Ba2VO3F (P4/nmm)

The starting structure is that of Ba2InO3F (P4/nmm), with In replaced by V.

VASP relaxed the atoms and the lattice in PBE+U, with PBE PAW potentials (O, F, V_pv, Ba_sv_GW), a 520 eV cutoff, Gaussian smearing of 0.05 eV, U = 3.25 eV on V d and 6×6×2 k-points along the computed cell's own vectors. r2SCAN was run once at that geometry, with no U, from the same starting spins. The spins are collinear and spin–orbit coupling is left out, so no moment has an orbital part. An atom's moment is the part within a sphere round it, so the atoms' moments needn't add up to the cell's. In a test, such moments on V to Ni lay typically 0.2 to 0.4 μB from measured ordered moments. In a test, a search of spin orders like the one below ended with antiparallel spins for three in four known antiferromagnets, and with parallel ones for seven in eight ferromagnets.

Computing times, on virtual CPUs of a shared Intel Xeon server
Method | k-points | Work | Runs | Total CPU time
PBE+U (VASP) | 6×6×2 | 1 cell of 14 atoms, relaxed | 8 | 6.3 h
r2SCAN (VASP) | 6×6×2 | 1 cell of 14 atoms, fixed geometry | 1 | 59 min
A total includes any relaxation, mostly from another method's geometry, and further runs for band edges, spin states, other properties or references, whose cells and meshes can differ.

The PBE+U formation energy is against the pure elements, each relaxed by the same method but with no U on V. It includes the fitted corrections of Wang et al. (2021) that the Materials Project uses: −0.687 eV for each O, −0.462 eV for each F and −1.700 eV for each V. In a test on known compounds, such values lay typically 0.05 eV per atom from measured enthalpies, and over 0.18 in one case of ten. It doesn't show whether the crystal is stable against other compounds.

The crystal is tetragonal, P4/nmm (No. 129, origin choice 1), with a = 4.035 Å, c = 14.015 Å. These and the sites are of the conventional cell, and the computed one has 14 atoms.

Element | Site | Position | Spin moment in PBE+U (μB) | Spin moment in r2SCAN (μB)
O | 4f | 0, 0, 0.2534 | −0.02 | −0.03
O | 2c | 0, 1/2, 0.0897 | 0.02 | 0.02
F | 2c | 0, 1/2, 0.4233 | 0.00 | 0.00
V | 2c | 0, 1/2, 0.2342 | 1.87 | 1.85
Ba | 2c | 1/2, 0, 0.1000 | 0.00 | 0.00
Ba | 2c | 1/2, 0, 0.3775 | 0.00 | 0.00

Net spin moment of the 14-atom cell: PBE+U gives 4.00 μB, r2SCAN gives 4.00 μB
Formation energy: PBE+U gives −3.127 eV/atom
Volume: PBE+U gives 16.30 Å³ per atom

In PBE+U the state given has parallel spins, and a gap at the computed k-points. Its spins started with sizes of 3 μB on V. The crystal was first relaxed from a start with parallel spins, and two other patterns of signs were then tried at that geometry. The first state is the one given. The nearest other had antiparallel spins that cancel, and lay within 1 meV per atom of V of it, above or below. So small a difference leaves the true order open. The relaxation kept the symmetry of the atoms and their starting spins. Any distortions of under 0.02 Å were then averaged out.